Relaxed structures: SrY4Se5

Films of SrY4Se5 were cut with (100) or (110) faces. Each has the bulk's composition, and bare surfaces. Indices refer to the conventional cell of the ordered crystal (C2/m). On the cubic axes of the simpler crystal in which Sr and Y aren't told apart, (100) is of the type {211} and (110) is of the type {321}. The in-plane lattice was held at the bulk's, and all atoms relaxed.

SrY4Se5 (C2/m), relaxed in PBEsol:
{"group": "C2/m", "cell": {"a": 13.551, "b": 4.078, "c": 10.0, "beta": 119.45}, "sites": [["Se", "2c", 0, 0, 0.5], ["Se", "4i", 0.1102, 0.5, 0.8983], ["Se", "4i", 0.2007, 0, 0.31], ["Sr", "2a", 0, 0, 0], ["Y", "4i", 0.0949, 0.5, 0.4024], ["Y", "4i", 0.1977, 0, 0.7856]]}

The (100) surface of SrY4Se5 (C2/m), 11.8 Å film, relaxed in r2SCAN:
20
Lattice="10.1369 0 0 0 4.1286 0 0 0 23.6358" pbc="T T F"
Se 7.057 2.064 5.802
Y 9.705 2.064 6.776
Se 1.501 0 7.374
Y 7.002 0 7.702
Sr 3.347 2.064 8.581
Se 8.41 2.064 9.179
Y 0.018 0 10.011
Se 5.148 0 9.977
Se 1.7 2.064 11.164
Y 6.687 2.064 11.335
Y 3.444 0 12.301
Se 8.43 0 12.472
Y 10.113 2.064 13.625
Se 4.983 2.064 13.659
Se 1.721 0 14.457
Sr 6.783 0 15.055
Y 3.129 2.064 15.934
Se 8.63 2.064 16.262
Y 0.426 0 16.86
Se 3.074 0 17.834

The (100) surface of SrY4Se5 (C2/m), 11.8 Å film, relaxed in PBEsol:
20
Lattice="9.9998 0 0 0 4.0786 0 0 0 23.6358" pbc="T T F"
Se 6.974 2.039 5.857
Y 9.58 2.039 6.822
Se 1.464 0 7.424
Y 6.89 0 7.773
Sr 3.29 2.039 8.633
Se 8.296 2.039 9.191
Se 5.067 0 10.001
Y 0.009 0 10.052
Se 1.685 2.039 11.174
Y 6.599 2.039 11.328
Y 3.395 0 12.308
Se 8.309 0 12.462
Se 4.927 2.039 13.635
Y 9.985 2.039 13.584
Se 1.698 0 14.445
Sr 6.704 0 15.003
Y 3.104 2.039 15.862
Se 8.53 2.039 16.212
Y 0.413 0 16.814
Se 3.019 0 17.779

The (110) surface of SrY4Se5 (C2/m), 7.7 Å film, relaxed in r2SCAN:
20
Lattice="7.1704 0.0015 0 -2.3971 8.9412 0 0 0 19.9774" pbc="T T F"
Se 1.611 1.027 6.456
Y 3.406 5.777 6.905
Se 4.682 3.381 7.243
Sr 5.997 0.685 7.57
Y 0.198 7.695 7.55
Se 1.069 5.005 8.04
Y 2.388 2.548 8.702
Se 4.886 7.053 8.879
Y 5.934 4.485 9.609
Se 3.638 0.067 9.754
Se -0.04 1.841 10.224
Y 2.436 6.365 10.368
Se 3.485 3.798 11.098
Y -1.188 8.301 11.275
Se 0.131 5.844 11.937
Sr 4.771 1.224 12.408
Y 1.002 3.155 12.427
Se 3.689 7.47 12.734
Y 4.964 5.073 13.072
Se 1.987 0.881 13.522

The (110) surface of SrY4Se5 (C2/m), 7.7 Å film, relaxed in PBEsol:
20
Lattice="7.0753 -0.0003 0 -2.3676 8.8227 0 0 0 19.9774" pbc="T T F"
Se 1.597 1.003 6.469
Y 3.399 5.687 6.941
Se 4.637 3.329 7.266
Sr 5.924 0.681 7.628
Y 0.147 7.586 7.628
Se 1.059 4.938 8.022
Y 2.348 2.513 8.73
Se 4.788 6.968 8.915
Y 5.877 4.438 9.615
Se 3.61 0.073 9.759
Se -0.06 1.809 10.218
Y 2.381 6.266 10.362
Se 3.469 3.736 11.062
Y -1.167 8.191 11.247
Se 0.123 5.767 11.955
Sr 4.701 1.201 12.35
Y 1.035 3.119 12.349
Se 3.62 7.375 12.711
Y 4.858 5.017 13.036
Se 1.952 0.879 13.508
